Relaxed structures: K2NaLiTe2

One point defect at a time was put into K2NaLiTe2: Te vacancy; Na interstitial. The perfect cell has 24 atoms. Its lattice was held, and the atoms relaxed.

K2NaLiTe2 (P-4m2), relaxed in r2SCAN+D4 (our DFT code):
{"group": "P-4m2", "cell": {"a": 4.936, "c": 7.971}, "sites": [["K", "2g", 0, 0.5, 0.6581], ["Li", "1b", 0.5, 0.5, 0], ["Na", "1a", 0, 0, 0], ["Te", "2g", 0, 0.5, 0.2143]]}

K2NaLiTe2 (P-4m2), relaxed in LDA (SIESTA):
{"group": "P-4m2", "cell": {"a": 4.806, "c": 7.827}, "sites": [["K", "2g", 0, 0.5, 0.6587], ["Li", "1b", 0.5, 0.5, 0], ["Na", "1a", 0, 0, 0], ["Te", "2g", 0, 0.5, 0.2182]]}

A neutral Te vacancy in K2NaLiTe2 (P-4m2), 24-atom cell, relaxed in r2SCAN (our DFT code):
23
Lattice="0 9.9117 0 9.9117 0 0 -4.9558 4.9558 -7.9986" pbc="T T T"
Na 4.956 4.97 -7.966
Li -2.424 7.434 -7.982
Li 2.424 7.434 -7.982
Na 4.956 9.897 -7.966
Li -2.659 12.39 -7.865
Li 2.659 12.39 -7.865
Te -2.459 4.939 -6.298
Te 2.459 4.939 -6.298
Te -2.459 9.929 -6.298
Te 2.459 9.929 -6.298
K 0 7.434 -5.408
K 0 12.39 -5.255
K 4.956 7.434 -5.218
K 4.956 12.39 -5.148
K 2.396 4.923 -2.744
K 7.515 4.923 -2.744
K 2.396 9.944 -2.744
K 7.515 9.944 -2.744
Te 0 2.478 -1.695
Te 0 7.434 -1.706
Te 4.956 2.478 -1.62
Na 4.956 5.316 -0.206
Na 4.956 9.551 -0.206

A neutral Te vacancy in K2NaLiTe2 (P-4m2), 24-atom cell, relaxed in PBEsol (our DFT code):
23
Lattice="0 9.7928 0 9.7928 0 0 -4.8964 4.8964 -7.9608" pbc="T T T"
Na 4.896 4.912 -7.924
Li -2.395 7.345 -7.942
Li 2.395 7.345 -7.942
Na 4.896 9.777 -7.924
Li -2.643 12.241 -7.815
Li 2.643 12.241 -7.815
Te -2.424 4.88 -6.256
Te 2.424 4.88 -6.256
Te -2.424 9.809 -6.256
Te 2.424 9.809 -6.256
K 0 7.345 -5.393
K 4.896 7.345 -5.191
K 0 12.241 -5.223
K 4.896 12.241 -5.106
K 2.362 4.861 -2.74
K 7.43 4.861 -2.74
K 2.362 9.829 -2.74
K 7.43 9.829 -2.74
Te 0 2.448 -1.697
Te 0 7.345 -1.711
Te 4.896 2.448 -1.611
Na 4.896 5.292 -0.228
Na 4.896 9.397 -0.228

A neutral Te vacancy in K2NaLiTe2 (P-4m2), 24-atom cell, relaxed in r2SCAN+D4 (our DFT code):
23
Lattice="0 9.8724 0 9.8724 0 0 -4.9362 4.9362 -7.9712" pbc="T T T"
Li -2.416 7.404 -7.953
Li 2.416 7.404 -7.953
Na 4.936 4.951 -7.939
Na 4.936 9.858 -7.939
Li -2.646 12.341 -7.84
Li 2.646 12.341 -7.84
Te -2.449 4.92 -6.273
Te 2.449 4.92 -6.273
Te -2.449 9.889 -6.273
Te 2.449 9.889 -6.273
K 0 7.404 -5.387
K 4.936 7.404 -5.188
K 0 12.341 -5.235
K 4.936 12.341 -5.132
K 2.391 4.905 -2.735
K 7.482 4.905 -2.735
K 2.391 9.904 -2.735
K 7.482 9.904 -2.735
Te 0 2.468 -1.694
Te 0 7.404 -1.708
Te 4.936 2.468 -1.618
Na 4.936 5.303 -0.21
Na 4.936 9.506 -0.21

A neutral Te vacancy in K2NaLiTe2 (P-4m2), 24-atom cell, relaxed in LDA (SIESTA):
23
Lattice="0 9.6123 0 9.6123 0 0 -4.8061 4.8061 -7.8267" pbc="T T T"
Na 4.806 4.826 -7.776
Li -2.361 7.209 -7.793
Li 2.361 7.209 -7.793
Na 4.806 9.592 -7.776
Li -2.572 12.015 -7.713
Li 2.572 12.015 -7.713
Te -2.373 4.795 -6.131
Te 2.373 4.795 -6.131
Te -2.373 9.624 -6.131
Te 2.373 9.624 -6.131
K 0 7.209 -5.322
K 0 12.015 -5.153
K 4.806 7.209 -4.977
K 4.806 12.015 -5.046
K 2.309 4.75 -2.683
K 7.303 4.75 -2.683
K 2.309 9.669 -2.683
K 7.303 9.669 -2.683
Te 0 2.403 -1.688
Te 0 7.209 -1.713
Te 4.806 2.403 -1.61
Na 4.806 5.254 -0.279
Na 4.806 9.165 -0.279

A neutral Na interstitial in K2NaLiTe2 (P-4m2), 24-atom cell, relaxed in r2SCAN (our DFT code):
{"group": "I-4m2", "cell": {"a": 9.912, "c": 15.997}, "sites": [["K", "8i", 0, 0.2194, 0.6565], ["K", "8i", 0, 0.2523, 0.1763], ["Li", "2a", 0, 0, 0], ["Li", "2b", 0, 0, 0.5], ["Li", "4f", 0, 0.5, 0.5083], ["Na", "2d", 0, 0.5, 0.75], ["Na", "8g", 0.2384, 0.2384, 0], ["Te", "8i", 0, 0.2543, 0.8807], ["Te", "8i", 0, 0.2584, 0.4021]]}

A neutral Na interstitial in K2NaLiTe2 (P-4m2), 24-atom cell, relaxed in PBEsol (our DFT code):
{"group": "I-4m2", "cell": {"a": 9.793, "c": 15.922}, "sites": [["K", "8i", 0, 0.2181, 0.6567], ["K", "8i", 0, 0.2526, 0.1767], ["Li", "2a", 0, 0, 0], ["Li", "2b", 0, 0, 0.5], ["Li", "4f", 0, 0.5, 0.5091], ["Na", "2d", 0, 0.5, 0.75], ["Na", "8g", 0.238, 0.238, 0], ["Te", "8i", 0, 0.2532, 0.8798], ["Te", "8i", 0, 0.2591, 0.4016]]}

A neutral Na interstitial in K2NaLiTe2 (P-4m2), 24-atom cell, relaxed in r2SCAN+D4 (our DFT code):
{"group": "I-4m2", "cell": {"a": 9.872, "c": 15.942}, "sites": [["K", "8i", 0, 0.2197, 0.6564], ["K", "8i", 0, 0.2523, 0.1764], ["Li", "2a", 0, 0, 0], ["Li", "2b", 0, 0, 0.5], ["Li", "4f", 0, 0.5, 0.5083], ["Na", "2d", 0, 0.5, 0.75], ["Na", "8g", 0.2382, 0.2382, 0], ["Te", "8i", 0, 0.2541, 0.8804], ["Te", "8i", 0, 0.2586, 0.4019]]}

A neutral Na interstitial in K2NaLiTe2 (P-4m2), 24-atom cell, relaxed in LDA (SIESTA):
{"group": "I-4m2", "cell": {"a": 9.612, "c": 15.653}, "sites": [["K", "8i", 0, 0.2202, 0.6559], ["K", "8i", 0, 0.2527, 0.1765], ["Li", "2a", 0, 0, 0], ["Li", "2b", 0, 0, 0.5], ["Li", "4f", 0, 0.5, 0.5098], ["Na", "2d", 0, 0.5, 0.75], ["Na", "8g", 0.2374, 0.2374, 0], ["Te", "8i", 0, 0.2524, 0.8783], ["Te", "8i", 0, 0.2596, 0.4006]]}
